Relaxed structures from a DFT study of Mg on Al's site in Al2O3 (R-3c)

They can include metastable forms and reference structures, such as a clean host or a free molecule. Learned potentials proposed many of the starting structures, and made any amorphous part.

A periodic cell (Al31MgO48, charge -1), relaxed in r2SCAN:
80
Lattice="-4.7595 -8.2436 0 -9.5189 0 0 -4.7595 -2.7479 -8.6638" pbc="T T T"
Al -14.276 -8.245 -8.422
Al -9.508 -8.24 -8.422
Al -11.897 -4.132 -8.422
Al -7.145 -4.118 -8.421
O -13.382 -9.605 -7.578
O -8.525 -9.531 -7.615
O -11.164 -8.351 -7.583
O -15.9 -8.339 -7.577
O -13.545 -6.791 -7.577
O -8.781 -6.748 -7.583
O -10.967 -5.509 -7.583
O -6.222 -5.497 -7.584
O -13.506 -4.338 -7.614
O -8.801 -4.234 -7.584
O -11.164 -2.643 -7.584
O -6.518 -2.622 -7.615
Mg -4.757 -2.748 -6.802
Al -11.902 -6.877 -6.74
Al -7.128 -6.873 -6.74
Al -9.518 -2.741 -6.74
Al -16.678 -9.626 -6.26
Al -11.879 -9.635 -6.26
Al -14.271 -5.473 -6.258
Al -9.516 -5.497 -6.258
O -15.009 -9.73 -5.413
O -10.282 -9.697 -5.361
O -12.624 -8.138 -5.413
O -7.864 -8.124 -5.409
O -15.195 -6.869 -5.412
O -10.436 -6.867 -5.413
O -12.618 -5.615 -5.409
O -7.869 -5.609 -5.413
O -5.498 -4.06 -5.36
O -10.243 -4.015 -5.413
O -8.067 -2.752 -5.409
O -12.771 -2.734 -5.361
Al -14.276 -8.246 -4.582
Al -9.522 -8.248 -4.572
Al -11.896 -4.116 -4.571
Al -7.132 -4.127 -4.571
Al -11.897 -6.869 -4.093
Al -7.138 -6.873 -4.092
Al -9.514 -2.749 -4.092
Al -4.758 -2.749 -4.146
O -6.214 -8.246 -3.251
O -13.548 -6.982 -3.251
O -8.792 -6.978 -3.253
O -11.161 -5.384 -3.253
O -8.596 -4.129 -3.253
O -8.786 -1.263 -3.25
O -10.985 -8.23 -3.229
O -6.417 -5.402 -3.228
O -3.832 -4.117 -3.246
O -11.149 -2.86 -3.229
O -6.405 -2.867 -3.245
O -4.035 -1.264 -3.246
Al -9.517 -5.497 -2.405
Al -4.751 -5.492 -2.411
Al -7.135 -1.384 -2.41
Al -2.385 -1.373 -2.41
Al -14.276 -8.245 -1.921
Al -9.527 -8.246 -1.932
Al -11.893 -4.114 -1.932
Al -7.131 -4.131 -1.931
O -12.625 -8.358 -1.082
O -7.881 -8.356 -1.109
O -10.25 -6.758 -1.087
O -5.484 -6.759 -1.083
O -12.809 -5.484 -1.107
O -8.058 -5.502 -1.086
O -10.242 -4.232 -1.087
O -5.484 -4.235 -1.081
O -7.86 -2.652 -1.108
O -3.108 -2.635 -1.083
O -10.44 -1.373 -1.082
O -5.68 -1.378 -1.081
Al -11.9 -6.856 -0.236
Al -7.148 -6.883 -0.236
Al -9.502 -2.753 -0.234
Al -4.757 -2.75 -0.241

A periodic cell (Al31MgO48, charge +1), relaxed in r2SCAN:
80
Lattice="-4.7595 -8.2436 0 -9.5189 0 0 -4.7595 -2.7479 -8.6638" pbc="T T T"
Al -14.264 -8.225 -8.421
Al -9.514 -8.221 -8.433
Al -11.763 -4.073 -8.419
Al -7.16 -4.098 -8.441
O -11.066 -2.559 -7.661
O -13.388 -9.561 -7.565
O -8.505 -9.513 -7.638
O -15.888 -8.267 -7.609
O -11.16 -8.345 -7.57
O -8.753 -6.737 -7.601
O -13.545 -6.64 -7.577
O -10.951 -5.5 -7.578
O -6.119 -5.395 -7.565
O -8.791 -4.238 -7.594
O -6.588 -2.604 -7.627
O -13.093 -3.964 -7.003
Mg -4.914 -2.584 -6.831
Al -11.889 -6.867 -6.73
Al -7.117 -6.829 -6.741
Al -9.486 -2.743 -6.748
Al -16.599 -9.551 -6.4
Al -9.513 -5.515 -6.267
Al -11.931 -9.611 -6.248
Al -14.285 -5.486 -6.134
O -12.686 -3.081 -5.803
O -15.041 -9.744 -5.422
O -7.857 -8.175 -5.43
O -12.65 -8.148 -5.406
O -15.21 -6.881 -5.397
O -10.436 -6.888 -5.416
O -7.869 -5.63 -5.424
O -10.226 -4.04 -5.418
O -8.081 -2.752 -5.401
O -10.295 -9.725 -5.337
O -12.625 -5.685 -5.35
O -5.533 -4.033 -5.325
Al -14.296 -8.267 -4.564
Al -9.512 -8.261 -4.59
Al -7.191 -4.152 -4.553
Al -11.837 -4.239 -4.547
Al -11.911 -6.924 -4.077
Al -7.145 -6.894 -4.084
Al -9.531 -2.755 -4.105
Al -4.915 -2.781 -4.051
O -8.797 -7.008 -3.265
O -3.851 -4.109 -3.297
O -11.206 -2.871 -3.303
O -4.03 -1.329 -3.317
O -10.991 -8.259 -3.217
O -6.227 -8.262 -3.243
O -13.566 -7.004 -3.231
O -11.177 -5.417 -3.246
O -6.447 -5.403 -3.221
O -8.63 -4.129 -3.231
O -6.494 -2.869 -3.184
O -8.817 -1.278 -3.233
Al -9.528 -5.525 -2.42
Al -4.781 -5.502 -2.42
Al -7.181 -1.362 -2.384
Al -2.409 -1.381 -2.438
Al -11.93 -4.125 -1.957
Al -14.296 -8.235 -1.914
Al -9.536 -8.246 -1.941
Al -7.158 -4.116 -1.892
O -7.889 -8.362 -1.133
O -5.501 -6.756 -1.072
O -10.243 -6.747 -1.112
O -12.835 -5.478 -1.137
O -8.08 -5.474 -1.062
O -10.284 -4.258 -1.122
O -5.49 -4.223 -1.088
O -3.084 -2.635 -1.095
O -5.667 -1.391 -1.098
O -12.643 -8.365 -1.041
O -7.902 -2.594 -0.99
O -10.413 -1.366 -1.038
Al -11.898 -6.829 -0.305
Al -9.592 -2.837 -0.33
Al -7.167 -6.868 -0.247
Al -4.734 -2.757 -0.246

A periodic cell (Al31MgO48, charge +3), relaxed in r2SCAN:
80
Lattice="-4.7595 -8.2436 0 -9.5189 0 0 -4.7595 -2.7479 -8.6638" pbc="T T T"
Al -9.597 -8.156 -8.468
Al -7.197 -4.139 -8.47
Al -14.261 -8.219 -8.433
Al -11.878 -4.163 -8.406
O -8.679 -9.733 -7.711
O -11.17 -8.368 -7.551
O -15.951 -8.281 -7.622
O -8.794 -6.767 -7.58
O -10.962 -5.522 -7.569
O -6.201 -5.432 -7.558
O -13.462 -4.379 -7.573
O -8.815 -4.262 -7.582
O -11.121 -2.598 -7.579
O -6.667 -2.615 -7.639
O -13.432 -9.585 -7.536
O -13.543 -6.797 -7.526
Mg -5.043 -2.993 -6.884
Al -11.88 -6.875 -6.714
Al -7.154 -6.75 -6.749
Al -9.467 -2.796 -6.716
O -17.775 -10.244 -6.41
Al -11.937 -9.611 -6.266
Al -9.533 -5.511 -6.256
Al -16.306 -9.275 -6.213
Al -14.232 -5.531 -6.208
O -12.604 -8.135 -5.373
O -7.83 -8.061 -5.407
O -15.184 -6.891 -5.4
O -10.422 -6.885 -5.389
O -12.586 -5.617 -5.371
O -7.871 -5.592 -5.418
O -10.28 -4.008 -5.415
O -8.051 -2.768 -5.397
O -14.911 -9.723 -5.34
O -10.29 -9.735 -5.329
O -5.431 -4.052 -5.295
Al -9.476 -8.244 -4.562
Al -14.225 -8.213 -4.49
Al -7.151 -4.151 -4.547
Al -11.758 -4.316 -4.411
Al -11.864 -6.94 -4.055
Al -7.119 -6.865 -4.059
Al -4.892 -2.782 -3.98
Al -9.478 -2.746 -4.048
O -3.791 -4.107 -3.287
O -11.175 -2.887 -3.291
O -3.982 -1.334 -3.345
O -10.95 -8.291 -3.217
O -6.198 -8.248 -3.235
O -13.521 -6.986 -3.215
O -8.778 -7.01 -3.241
O -11.145 -5.462 -3.169
O -6.409 -5.394 -3.221
O -8.609 -4.149 -3.241
O -6.468 -2.874 -3.204
O -8.777 -1.262 -3.207
Al -9.481 -5.522 -2.389
Al -4.748 -5.5 -2.421
Al -7.157 -1.393 -2.361
Al -2.371 -1.386 -2.43
Al -9.524 -8.255 -1.925
Al -14.286 -8.247 -1.885
Al -7.156 -4.134 -1.903
Al -11.888 -4.123 -1.85
O -7.894 -8.383 -1.137
O -10.229 -6.77 -1.069
O -12.836 -5.502 -1.061
O -8.059 -5.508 -1.066
O -10.235 -4.229 -1.064
O -5.485 -4.22 -1.102
O -7.864 -2.656 -1.073
O -3.117 -2.645 -1.085
O -10.446 -1.374 -1.065
O -5.679 -1.375 -1.069
O -12.627 -8.364 -1.046
O -5.483 -6.757 -1.045
Al -11.86 -6.868 -0.309
Al -7.173 -6.901 -0.277
Al -9.503 -2.744 -0.228
Al -4.769 -2.744 -0.236

A periodic cell (Al31MgO48, atomic moments summing to 0.9 μB), relaxed in r2SCAN:
80
Lattice="-4.7595 -8.2436 0 -9.5189 0 0 -4.7595 -2.7479 -8.6638" pbc="T T T"
Al -14.28 -8.245 -8.433
Al -9.513 -8.23 -8.425
Al -11.882 -4.131 -8.43
Al -7.152 -4.117 -8.423
O -13.383 -9.597 -7.573
O -8.523 -9.523 -7.616
O -11.164 -8.352 -7.581
O -15.903 -8.332 -7.574
O -13.544 -6.784 -7.567
O -8.785 -6.744 -7.583
O -10.968 -5.506 -7.584
O -6.218 -5.492 -7.582
O -13.501 -4.339 -7.62
O -8.803 -4.231 -7.582
O -11.17 -2.637 -7.582
O -6.521 -2.624 -7.605
Mg -4.76 -2.738 -6.803
Al -11.893 -6.872 -6.736
Al -7.139 -6.865 -6.741
Al -9.524 -2.741 -6.737
Al -16.671 -9.624 -6.257
Al -11.891 -9.632 -6.259
Al -14.282 -5.486 -6.257
Al -9.52 -5.493 -6.257
O -15.013 -9.727 -5.412
O -10.29 -9.702 -5.363
O -12.632 -8.132 -5.411
O -7.873 -8.128 -5.414
O -15.206 -6.87 -5.411
O -10.443 -6.867 -5.412
O -12.628 -5.609 -5.416
O -7.872 -5.606 -5.414
O -5.498 -4.065 -5.35
O -10.249 -4.012 -5.413
O -12.777 -2.734 -5.36
O -8.073 -2.748 -5.408
Al -14.282 -8.244 -4.576
Al -9.527 -8.245 -4.565
Al -11.895 -4.119 -4.565
Al -7.148 -4.119 -4.567
Al -11.9 -6.869 -4.084
Al -7.143 -6.873 -4.089
Al -9.52 -2.746 -4.09
Al -4.756 -2.748 -4.127
O -6.218 -8.243 -3.25
O -13.553 -6.979 -3.25
O -8.794 -6.975 -3.253
O -11.166 -5.38 -3.255
O -8.598 -4.125 -3.252
O -10.986 -8.228 -3.227
O -6.414 -5.398 -3.226
O -3.832 -4.115 -3.246
O -11.154 -2.855 -3.227
O -6.408 -2.864 -3.249
O -8.789 -1.26 -3.249
O -4.038 -1.26 -3.246
Al -9.521 -5.494 -2.412
Al -4.748 -5.486 -2.41
Al -7.138 -1.38 -2.414
Al -2.39 -1.367 -2.409
Al -14.281 -8.244 -1.924
Al -9.529 -8.243 -1.928
Al -11.897 -4.111 -1.928
Al -7.136 -4.129 -1.926
O -12.634 -8.36 -1.079
O -7.885 -8.351 -1.104
O -10.254 -6.754 -1.086
O -5.485 -6.759 -1.077
O -12.813 -5.483 -1.106
O -8.064 -5.499 -1.084
O -10.245 -4.229 -1.086
O -5.487 -4.233 -1.083
O -7.866 -2.651 -1.104
O -3.11 -2.632 -1.081
O -10.445 -1.366 -1.079
O -5.684 -1.377 -1.083
Al -9.516 -2.745 -0.254
Al -11.902 -6.855 -0.245
Al -7.15 -6.879 -0.24
Al -4.758 -2.746 -0.244

A periodic cell (Al31MgO48, charge +2, atomic moments summing to 0.9 μB), relaxed in r2SCAN:
80
Lattice="-4.7595 -8.2436 0 -9.5189 0 0 -4.7595 -2.7479 -8.6638" pbc="T T T"
Al -9.597 -8.165 -8.458
Al -7.191 -4.136 -8.465
Al -14.257 -8.22 -8.422
Al -11.892 -4.154 -8.4
O -8.671 -9.731 -7.698
O -13.431 -9.587 -7.55
O -11.17 -8.365 -7.556
O -15.953 -8.278 -7.619
O -8.794 -6.769 -7.578
O -10.966 -5.52 -7.57
O -6.207 -5.437 -7.559
O -13.474 -4.367 -7.573
O -8.816 -4.263 -7.584
O -11.133 -2.596 -7.574
O -6.656 -2.621 -7.638
O -13.547 -6.797 -7.539
Mg -5.037 -2.985 -6.886
Al -11.891 -6.882 -6.721
Al -7.153 -6.751 -6.741
Al -9.469 -2.786 -6.73
O -8.261 -10.244 -6.377
Al -11.935 -9.615 -6.273
Al -9.534 -5.51 -6.255
Al -16.307 -9.28 -6.215
Al -14.224 -5.525 -6.223
O -12.602 -8.139 -5.375
O -7.822 -8.057 -5.403
O -15.179 -6.887 -5.402
O -10.42 -6.883 -5.389
O -12.584 -5.615 -5.372
O -7.871 -5.588 -5.415
O -10.279 -4.007 -5.415
O -8.054 -2.769 -5.397
O -14.912 -9.721 -5.34
O -10.282 -9.737 -5.335
O -5.43 -4.055 -5.3
Al -9.478 -8.246 -4.564
Al -7.15 -4.148 -4.553
Al -14.221 -8.212 -4.492
Al -11.758 -4.318 -4.411
Al -11.86 -6.943 -4.063
Al -7.12 -6.864 -4.063
Al -9.476 -2.744 -4.056
Al -4.901 -2.782 -3.99
O -3.795 -4.106 -3.286
O -11.177 -2.884 -3.296
O -3.982 -1.338 -3.348
O -10.948 -8.289 -3.217
O -6.198 -8.247 -3.235
O -13.518 -6.983 -3.217
O -8.776 -7.008 -3.239
O -11.147 -5.46 -3.168
O -6.409 -5.393 -3.221
O -8.609 -4.149 -3.242
O -6.472 -2.875 -3.204
O -8.78 -1.261 -3.207
Al -9.482 -5.523 -2.384
Al -4.751 -5.506 -2.418
Al -7.157 -1.386 -2.358
Al -2.372 -1.384 -2.426
Al -14.281 -8.255 -1.885
Al -9.527 -8.251 -1.926
Al -11.887 -4.126 -1.85
Al -7.155 -4.134 -1.904
O -12.62 -8.365 -1.054
O -7.895 -8.383 -1.138
O -10.228 -6.764 -1.071
O -12.835 -5.507 -1.058
O -8.058 -5.508 -1.07
O -10.236 -4.229 -1.065
O -5.481 -4.224 -1.101
O -7.862 -2.657 -1.076
O -3.119 -2.65 -1.085
O -10.447 -1.382 -1.068
O -5.677 -1.377 -1.073
O -5.483 -6.762 -1.043
Al -11.856 -6.88 -0.3
Al -7.182 -6.901 -0.256
Al -9.494 -2.749 -0.214
Al -4.773 -2.742 -0.235

A periodic cell (Al75MgO114, charge -1), relaxed in r2SCAN:
190
Lattice="7.1392 9.6176 4.3319 11.8987 -1.3739 -4.3319 -4.7595 10.9915 -4.3319" pbc="T T T"
O 7.909 8.023 -7.612
O 5.373 9.748 -7.612
O 8.135 11.082 -7.612
Mg 7.139 9.618 -6.8
Al 7.143 6.893 -6.256
Al 4.778 10.976 -6.257
Al 9.496 10.983 -6.257
O 8.793 4.226 -5.41
O 6.216 5.494 -5.416
O 10.98 5.492 -5.414
O 4.024 6.755 -5.409
O 8.798 6.751 -5.409
O 6.399 8.306 -5.356
O 1.645 8.353 -5.414
O 11.175 8.351 -5.409
O 3.827 9.614 -5.409
O 8.644 9.632 -5.356
O 1.642 10.881 -5.41
O 6.373 10.914 -5.356
O 11.171 10.881 -5.416
O 4.029 12.478 -5.416
O 8.792 12.488 -5.409
O 6.217 13.746 -5.41
O 10.981 13.746 -5.41
O 8.791 15.007 -5.414
Al 7.139 4.126 -4.575
Al 11.899 4.122 -4.57
Al -0.001 8.242 -4.571
Al 4.765 8.24 -4.568
Al 9.519 8.251 -4.568
Al 2.383 12.363 -4.575
Al 7.133 12.362 -4.568
Al 11.894 12.363 -4.575
Al 9.518 16.488 -4.57
Al 11.907 1.378 -4.086
Al 4.761 5.496 -4.092
Al 9.518 5.499 -4.092
Al -2.381 9.608 -4.086
Al 2.382 9.617 -4.092
Al 7.139 9.617 -4.143
Al 11.897 9.619 -4.093
Al 4.758 13.737 -4.093
Al 9.516 13.737 -4.092
Al 11.89 17.867 -4.086
O 12.631 2.875 -3.251
O 3.108 5.384 -3.25
O -1.447 8.233 -3.25
O 5.488 15.225 -3.25
O 10.232 17.745 -3.251
O 8.025 0.024 -3.243
O 10.249 1.27 -3.25
O 7.866 2.865 -3.248
O 5.68 4.121 -3.249
O 10.439 4.125 -3.247
O 7.866 5.387 -3.247
O 12.628 5.39 -3.249
O 0.733 6.977 -3.249
O 5.477 6.968 -3.227
O 10.251 6.979 -3.246
O 3.298 8.242 -3.246
O 8.066 8.246 -3.238
O 12.82 8.244 -3.25
O 0.732 9.506 -3.247
O 5.487 9.5 -3.238
O 10.264 9.503 -3.227
O -1.646 11.097 -3.25
O 3.111 11.102 -3.247
O 7.863 11.106 -3.238
O 12.629 11.103 -3.249
O 0.928 12.364 -3.248
O 5.675 12.381 -3.227
O 10.439 12.363 -3.247
O -1.613 13.647 -3.243
O 3.108 13.629 -3.249
O 7.868 13.632 -3.246
O 12.622 13.624 -3.248
O 10.246 15.222 -3.247
O 15.004 15.182 -3.243
O 8.055 16.485 -3.249
O 12.812 16.485 -3.25
Al 4.758 2.749 -2.403
Al 9.519 2.743 -2.405
Al 14.283 2.743 -2.406
Al -2.387 6.868 -2.406
Al 2.382 6.869 -2.405
Al 7.139 6.877 -2.409
Al 11.897 6.872 -2.405
Al -0.005 10.993 -2.405
Al 4.765 10.988 -2.409
Al 9.512 10.988 -2.409
Al 14.277 10.99 -2.403
Al 2.381 15.114 -2.403
Al 7.137 15.111 -2.405
Al 11.902 15.116 -2.405
Al 9.52 19.242 -2.406
Al 4.754 0.003 -1.923
Al 2.383 4.129 -1.93
Al 7.139 4.125 -1.926
Al 11.9 4.121 -1.926
Al -0.001 8.242 -1.926
Al 4.762 8.246 -1.926
Al 9.515 8.245 -1.925
Al 14.27 8.243 -1.93
Al 2.382 12.364 -1.926
Al 7.139 12.362 -1.926
Al 11.896 12.364 -1.926
Al 16.657 12.36 -1.923
Al 0.005 16.49 -1.923
Al 4.763 16.481 -1.93
Al 9.518 16.488 -1.926
O 4.029 1.49 -1.081
O 6.22 2.748 -1.082
O 1.465 2.764 -1.105
O -0.729 4.013 -1.083
O 4.035 4.017 -1.087
O 8.788 4.013 -1.083
O 1.651 5.611 -1.083
O 6.412 5.608 -1.079
O 11.17 5.607 -1.084
O 15.926 5.606 -1.083
O 3.837 6.872 -1.079
O 8.598 6.869 -1.08
O 13.352 6.869 -1.083
O 1.65 8.132 -1.084
O 6.41 8.13 -1.075
O 11.167 8.13 -1.079
O 15.91 8.131 -1.105
O 4.029 9.728 -1.08
O 8.791 9.73 -1.076
O 13.541 9.73 -1.087
O 1.461 10.991 -1.083
O 6.215 10.992 -1.076
O 10.974 10.993 -1.079
O 15.733 10.988 -1.081
O 4.03 12.251 -1.079
O 8.79 12.256 -1.08
O 13.547 12.256 -1.082
O 1.65 13.848 -1.082
O 6.413 13.85 -1.079
O 11.167 13.848 -1.083
O 3.84 15.106 -1.087
O 8.596 15.114 -1.084
O 1.655 16.375 -1.081
O 6.413 16.373 -1.083
O 4.041 17.958 -1.105
O 6.219 19.233 -1.083
Al 2.375 1.391 -0.231
Al 4.761 5.499 -0.238
Al 9.52 5.496 -0.242
Al 2.379 9.616 -0.242
Al 7.139 9.617 -0.238
Al 11.895 9.617 -0.238
Al 16.645 9.605 -0.231
Al 4.761 13.736 -0.238
Al 9.517 13.74 -0.242
Al 2.396 17.856 -0.231
Al 4.769 2.751 0.242
Al 2.381 6.869 0.241
Al 7.141 6.87 0.243
Al 11.898 6.872 0.241
Al 4.758 10.989 0.243
Al 9.517 10.993 0.243
Al 14.27 10.999 0.242
Al 2.377 15.103 0.242
Al 7.137 15.112 0.241
O 5.495 4.238 1.082
O 3.304 5.497 1.086
O 8.062 5.492 1.08
O 5.489 6.761 1.086
O 10.25 6.757 1.079
O 3.106 8.353 1.079
O 7.866 8.356 1.085
O 12.625 8.357 1.086
O 5.683 9.618 1.085
O 10.437 9.617 1.086
O 3.104 10.881 1.08
O 7.867 10.878 1.085
O 12.619 10.884 1.082
O 5.49 12.474 1.085
O 10.25 12.48 1.08
O 3.302 13.731 1.082
O 8.06 13.743 1.079
O 5.488 14.999 1.086
Al 4.756 8.248 1.93
Al 9.516 8.239 1.93
Al 7.144 12.366 1.93
Al 7.139 9.617 2.42
O 6.214 8.242 3.251
O 8.793 9.504 3.251
O 6.41 11.107 3.251

A periodic cell (Al31MgO48, charge -1), relaxed in HSE06:
80
Lattice="-4.7595 -8.2436 0 -9.5189 0 0 -4.7595 -2.7479 -8.6638" pbc="T T T"
Al -14.276 -8.245 -8.422
Al -9.508 -8.24 -8.422
Al -11.897 -4.132 -8.422
Al -7.145 -4.118 -8.421
O -13.382 -9.605 -7.578
O -8.525 -9.531 -7.615
O -11.164 -8.351 -7.583
O -15.9 -8.339 -7.577
O -13.545 -6.791 -7.577
O -8.781 -6.748 -7.583
O -10.967 -5.509 -7.583
O -6.222 -5.497 -7.584
O -13.506 -4.338 -7.614
O -8.801 -4.234 -7.584
O -11.164 -2.643 -7.584
O -6.518 -2.622 -7.615
Mg -4.757 -2.748 -6.802
Al -11.902 -6.877 -6.74
Al -7.128 -6.873 -6.74
Al -9.518 -2.741 -6.74
Al -16.678 -9.626 -6.26
Al -11.879 -9.635 -6.26
Al -14.271 -5.473 -6.258
Al -9.516 -5.497 -6.258
O -15.009 -9.73 -5.413
O -10.282 -9.697 -5.361
O -12.624 -8.138 -5.413
O -7.864 -8.124 -5.409
O -15.195 -6.869 -5.412
O -10.436 -6.867 -5.413
O -12.618 -5.615 -5.409
O -7.869 -5.609 -5.413
O -5.498 -4.06 -5.36
O -10.243 -4.015 -5.413
O -8.067 -2.752 -5.409
O -12.771 -2.734 -5.361
Al -14.276 -8.246 -4.582
Al -9.522 -8.248 -4.572
Al -11.896 -4.116 -4.571
Al -7.132 -4.127 -4.571
Al -11.897 -6.869 -4.093
Al -7.138 -6.873 -4.092
Al -9.514 -2.749 -4.092
Al -4.758 -2.749 -4.146
O -6.214 -8.246 -3.251
O -13.548 -6.982 -3.251
O -8.792 -6.978 -3.253
O -11.161 -5.384 -3.253
O -8.596 -4.129 -3.253
O -8.786 -1.263 -3.25
O -10.985 -8.23 -3.229
O -6.417 -5.402 -3.228
O -3.832 -4.117 -3.246
O -11.149 -2.86 -3.229
O -6.405 -2.867 -3.245
O -4.035 -1.264 -3.246
Al -9.517 -5.497 -2.405
Al -4.751 -5.492 -2.411
Al -7.135 -1.384 -2.41
Al -2.385 -1.373 -2.41
Al -14.276 -8.245 -1.921
Al -9.527 -8.246 -1.932
Al -11.893 -4.114 -1.932
Al -7.131 -4.131 -1.931
O -12.625 -8.358 -1.082
O -7.881 -8.356 -1.109
O -10.25 -6.758 -1.087
O -5.484 -6.759 -1.083
O -12.809 -5.484 -1.107
O -8.058 -5.502 -1.086
O -10.242 -4.232 -1.087
O -5.484 -4.235 -1.081
O -7.86 -2.652 -1.108
O -3.108 -2.635 -1.083
O -10.44 -1.373 -1.082
O -5.68 -1.378 -1.081
Al -11.9 -6.856 -0.236
Al -7.148 -6.883 -0.236
Al -9.502 -2.753 -0.234
Al -4.757 -2.75 -0.241

A periodic cell (Al31MgO48, net moment 1 μB), relaxed in HSE06:
80
Lattice="-4.7595 -8.2436 0 -9.5189 0 0 -4.7595 -2.7479 -8.6638" pbc="T T T"
Al -14.272 -8.233 -8.426
Al -9.514 -8.237 -8.423
Al -11.892 -4.133 -8.417
Al -7.164 -4.121 -8.431
O -13.395 -9.595 -7.58
O -8.512 -9.533 -7.606
O -11.162 -8.36 -7.578
O -15.903 -8.311 -7.595
O -13.548 -6.771 -7.578
O -8.78 -6.747 -7.588
O -10.968 -5.509 -7.583
O -6.207 -5.469 -7.579
O -13.488 -4.311 -7.574
O -8.809 -4.237 -7.588
O -11.172 -2.633 -7.571
O -6.56 -2.618 -7.631
Mg -4.829 -2.725 -6.863
Al -11.898 -6.881 -6.747
Al -7.126 -6.837 -6.746
Al -9.511 -2.746 -6.748
Al -11.895 -9.627 -6.262
Al -16.611 -9.537 -6.335
Al -9.517 -5.504 -6.267
Al -14.261 -5.475 -6.25
O -15.004 -9.724 -5.425
O -10.269 -9.725 -5.368
O -12.627 -8.135 -5.411
O -7.857 -8.127 -5.421
O -15.197 -6.863 -5.414
O -10.44 -6.874 -5.414
O -12.61 -5.618 -5.401
O -7.866 -5.613 -5.419
O -10.235 -4.026 -5.408
O -5.467 -4.037 -5.353
O -8.065 -2.757 -5.413
O -12.663 -2.714 -5.297
Al -9.519 -8.257 -4.589
Al -14.279 -8.24 -4.577
Al -7.14 -4.138 -4.571
Al -11.836 -4.213 -4.514
Al -11.897 -6.907 -4.088
Al -7.139 -6.875 -4.091
Al -4.825 -2.768 -4.092
Al -9.501 -2.745 -4.107
O -6.217 -8.247 -3.254
O -8.798 -6.995 -3.259
O -8.606 -4.131 -3.255
O -3.827 -4.126 -3.25
O -11.174 -2.857 -3.27
O -8.796 -1.264 -3.252
O -4.024 -1.294 -3.286
O -10.974 -8.254 -3.231
O -13.549 -6.985 -3.248
O -11.166 -5.406 -3.236
O -6.421 -5.395 -3.234
O -6.434 -2.872 -3.234
Al -9.511 -5.504 -2.404
Al -4.762 -5.501 -2.406
Al -7.153 -1.383 -2.399
Al -2.389 -1.364 -2.409
Al -14.284 -8.244 -1.926
Al -9.538 -8.242 -1.931
Al -11.907 -4.119 -1.901
Al -7.145 -4.131 -1.923
O -12.633 -8.365 -1.08
O -7.892 -8.364 -1.124
O -10.256 -6.754 -1.089
O -5.49 -6.767 -1.074
O -12.821 -5.489 -1.105
O -8.069 -5.502 -1.087
O -10.247 -4.222 -1.094
O -5.488 -4.236 -1.087
O -7.866 -2.645 -1.095
O -3.113 -2.633 -1.088
O -10.448 -1.371 -1.084
O -5.685 -1.379 -1.086
Al -11.908 -6.862 -0.267
Al -7.164 -6.884 -0.243
Al -4.766 -2.753 -0.24
Al -9.505 -2.743 -0.232

A periodic cell (Al31MgO48, charge +1), relaxed in HSE06:
80
Lattice="-4.7595 -8.2436 0 -9.5189 0 0 -4.7595 -2.7479 -8.6638" pbc="T T T"
Al -14.262 -8.228 -8.423
Al -9.511 -8.217 -8.437
Al -11.756 -4.066 -8.42
Al -7.157 -4.093 -8.442
O -11.061 -2.553 -7.661
O -13.384 -9.563 -7.568
O -8.495 -9.5 -7.645
O -15.885 -8.265 -7.609
O -11.158 -8.343 -7.568
O -8.755 -6.732 -7.6
O -13.547 -6.642 -7.577
O -10.948 -5.493 -7.578
O -6.119 -5.397 -7.565
O -8.787 -4.235 -7.594
O -6.581 -2.597 -7.631
O -13.086 -3.937 -6.983
Mg -4.906 -2.571 -6.823
Al -11.888 -6.864 -6.73
Al -7.118 -6.829 -6.738
Al -9.485 -2.742 -6.746
Al -16.588 -9.542 -6.411
Al -9.513 -5.515 -6.269
Al -11.935 -9.609 -6.249
Al -14.289 -5.488 -6.129
O -12.693 -3.099 -5.828
O -15.038 -9.744 -5.426
O -7.855 -8.178 -5.434
O -12.652 -8.149 -5.407
O -15.212 -6.881 -5.395
O -10.436 -6.892 -5.417
O -12.625 -5.69 -5.351
O -7.869 -5.635 -5.422
O -10.227 -4.044 -5.418
O -8.084 -2.754 -5.401
O -10.294 -9.729 -5.334
O -5.537 -4.038 -5.311
Al -14.297 -8.27 -4.56
Al -9.511 -8.266 -4.59
Al -11.837 -4.245 -4.55
Al -7.195 -4.157 -4.55
Al -11.913 -6.926 -4.081
Al -7.146 -6.896 -4.086
Al -9.535 -2.756 -4.108
Al -4.926 -2.783 -4.039
O -8.799 -7.011 -3.265
O -11.179 -5.413 -3.253
O -3.852 -4.11 -3.297
O -11.208 -2.873 -3.304
O -4.036 -1.329 -3.314
O -10.992 -8.26 -3.217
O -6.228 -8.264 -3.244
O -13.567 -7.007 -3.23
O -6.448 -5.403 -3.219
O -8.63 -4.131 -3.233
O -6.497 -2.869 -3.179
O -8.818 -1.277 -3.233
Al -9.53 -5.526 -2.421
Al -4.781 -5.505 -2.417
Al -7.185 -1.362 -2.379
Al -2.414 -1.382 -2.439
Al -11.931 -4.123 -1.962
Al -14.298 -8.239 -1.915
Al -9.537 -8.245 -1.941
Al -7.158 -4.118 -1.892
O -7.889 -8.365 -1.134
O -5.498 -6.757 -1.073
O -10.246 -6.747 -1.116
O -12.835 -5.474 -1.141
O -8.082 -5.477 -1.062
O -10.281 -4.257 -1.122
O -5.489 -4.225 -1.086
O -3.086 -2.636 -1.097
O -5.67 -1.389 -1.091
O -12.639 -8.367 -1.041
O -7.905 -2.595 -0.986
O -10.414 -1.372 -1.04
Al -11.901 -6.825 -0.308
Al -9.595 -2.843 -0.33
Al -7.162 -6.87 -0.242
Al -4.731 -2.757 -0.242
